Tetragonal ZrHfTa3Co from first principles

ZrHfTa3Co was built from ZrTi4Co (P4/mmm) by replacing Ti by Hf, then replacing 75% of the Hf by Ta in an ordered pattern.

Method
The geometry is from PBEsol (420 eV cutoff) under symmetry constraints. Single-point runs followed with the hybrid HSE06. Values from r2SCAN follow a separate relaxation.

Computing times, on virtual CPUs of a shared Intel Xeon server
Method | k-points | One run
PBEsol | 7×7×7 | 1.8 min on 1 CPU
r2SCAN | 7×7×7 | 2.1 min on 1 CPU
HSE06 | 7×7×7 | 2.2 min on 16 CPUs
One run is the wall time to compute the 12-atom cell from scratch, at fixed geometry with those k-points, plus any analysis of its bands, orbitals and charges, which differs between methods.

The properties listed below are for a state with no moment on Co. HSE06 tends to make a metal's bands too wide and its moments too large, so a GGA is often nearer to measurement. The density of states is a broadened average over interpolated bands, and can be 20% or more from the value at the Fermi level itself.

Structure
{"space_group": "I4/mmm (No. 139)", "abc_angstrom": [4.53, 4.53, 20.416], "angles": [90, 90, 90], "sites": [["Ta", "4e", 0, 0, 0.1738], ["Hf", "4e", 0, 0, 0.32], ["Ta", "8g", 0, 0.5, 0.0915], ["Co", "4d", 0, 0.5, 0.25], ["Zr", "2a", 0, 0, 0], ["Zr", "2b", 0, 0, 0.5]]}

Stability
Its PBEsol energy of mixing from ZrHf4Co and ZrTa4Co in the P4/mmm structure is +9 meV/atom.

Properties
Method | Formation energy (eV/atom) | Volume per atom (Å³) | Density of states within 0.4 eV of E_F (states/eV per atom)
PBEsol | 0.011 | 17.46 | 1.10
HSE06 | n/a | n/a | 0.89
r2SCAN | 0.076 | 17.95 | 1.09

It has no band gap in PBEsol. It has none in HSE06 either. The machine-learned potential SevenNet-0 has no result, as it relaxes the crystal to another structure.